Relaxed structures: V2OF5

Biaxial strain was applied to V2OF5 in the (001) plane. Positive strain is tensile. Indices refer to the conventional cell of the ordered crystal (C2). On the hexagonal axes of the simpler crystal in which O and F aren't told apart, (001) is of the type {0001}. The atoms and the rest of the lattice relaxed, so that the only stress is the imposed one.

V2OF5 (C2), spin-polarized, unstable to distortion according to a learned potential, relaxed in r2SCAN (VASP):
{"group": "C2", "cell": {"a": 8.707, "b": 5.149, "c": 5.314, "beta": 123.82}, "sites": [["F", "2a", 0, 0.3463, 0], ["F", "4c", 0.2041, 0.9489, 0.0185], ["F", "4c", 0.2043, 0.0764, 0.5181], ["O", "2b", 0, 0.6891, 0.5], ["V", "4c", 0.2368, 0.7562, 0.7367]]}

V2OF5 (C2), spin-polarized, unstable to distortion according to a learned potential, relaxed in PBEsol (Quantum ESPRESSO):
{"group": "C2", "cell": {"a": 8.948, "b": 5.27, "c": 5.345, "beta": 125.17}, "sites": [["F", "2a", 0, 0.3263, 0], ["F", "4c", 0.2171, 0.0517, 0.5063], ["F", "4c", 0.2172, 0.9713, 0.0083], ["O", "2b", 0, 0.7143, 0.5], ["V", "4c", 0.2359, 0.7559, 0.7358]]}

V2OF5 (C2), -1.2% biaxial strain in the (001) plane, spin-polarized, relaxed in r2SCAN (VASP) (doubtful: the cells may be in different spin or electronic states, so their differences needn't come from the stated change):
{"group": "C2", "cell": {"a": 8.605, "b": 5.089, "c": 5.32, "beta": 123.29}, "sites": [["F", "2b", 0, 0.8437, 0.5], ["F", "4c", 0.1989, 0.5659, 0.0145], ["F", "4c", 0.1989, 0.4296, 0.5154], ["O", "2a", 0, 0.1686, 0], ["V", "4c", 0.2372, 0.2401, 0.2372]]}

V2OF5 (C2), -1.2% biaxial strain in the (001) plane, spin-polarized, relaxed in PBEsol (Quantum ESPRESSO):
{"group": "C2", "cell": {"a": 8.847, "b": 5.21, "c": 5.339, "beta": 124.71}, "sites": [["F", "2b", 0, 0.8235, 0.5], ["F", "4c", 0.211, 0.5425, 0.0055], ["F", "4c", 0.211, 0.4518, 0.5072], ["O", "2a", 0, 0.1904, 0], ["V", "4c", 0.2363, 0.2404, 0.2362]]}

V2OF5 (C2), -2.4% biaxial strain in the (001) plane, spin-polarized, relaxed in r2SCAN (VASP):
{"group": "C2", "cell": {"a": 8.5, "b": 5.028, "c": 5.323, "beta": 122.92}, "sites": [["F", "2a", 0, 0.3646, 0], ["F", "4c", 0.1942, 0.9435, 0.0138], ["F", "4c", 0.1945, 0.0823, 0.5139], ["O", "2b", 0, 0.6726, 0.5], ["V", "4c", 0.2371, 0.7549, 0.7373]]}

V2OF5 (C2), -2.4% biaxial strain in the (001) plane, spin-polarized, relaxed in PBEsol (Quantum ESPRESSO):
{"group": "C2", "cell": {"a": 8.74, "b": 5.147, "c": 5.333, "beta": 124.22}, "sites": [["F", "2b", 0, 0.8343, 0.5], ["F", "4c", 0.2052, 0.4467, 0.5063], ["F", "4c", 0.2054, 0.5478, 0.0051], ["O", "2a", 0, 0.1813, 0], ["V", "4c", 0.2367, 0.2394, 0.2366]]}

V2OF5 (C2), -3.6% biaxial strain in the (001) plane, spin-polarized, relaxed in r2SCAN (VASP):
{"group": "C2", "cell": {"a": 8.396, "b": 4.966, "c": 5.329, "beta": 122.45}, "sites": [["F", "2a", 0, 0.3725, 0], ["F", "4c", 0.19, 0.9406, 0.0122], ["F", "4c", 0.1904, 0.0854, 0.5128], ["O", "2b", 0, 0.6653, 0.5], ["V", "4c", 0.2373, 0.7543, 0.7375]]}

V2OF5 (C2), -3.6% biaxial strain in the (001) plane, spin-polarized, relaxed in PBEsol (Quantum ESPRESSO):
{"group": "C2", "cell": {"a": 8.632, "b": 5.084, "c": 5.33, "beta": 123.73}, "sites": [["F", "2b", 0, 0.844, 0.5], ["F", "4c", 0.2001, 0.4421, 0.5056], ["F", "4c", 0.2003, 0.5526, 0.0049], ["O", "2a", 0, 0.173, 0], ["V", "4c", 0.2371, 0.2385, 0.2371]]}

V2OF5 (C2), -3.6% biaxial strain in the (001) plane, other dimensions held, spin-polarized, relaxed in PBEsol (Quantum ESPRESSO):
{"group": "C2", "cell": {"a": 8.632, "b": 5.084, "c": 5.283, "beta": 124.19}, "sites": [["F", "2b", 0, 0.85, 0.5], ["F", "4c", 0.1974, 0.4406, 0.5045], ["F", "4c", 0.1976, 0.5538, 0.0038], ["O", "2a", 0, 0.1686, 0], ["V", "4c", 0.2376, 0.238, 0.2373]]}
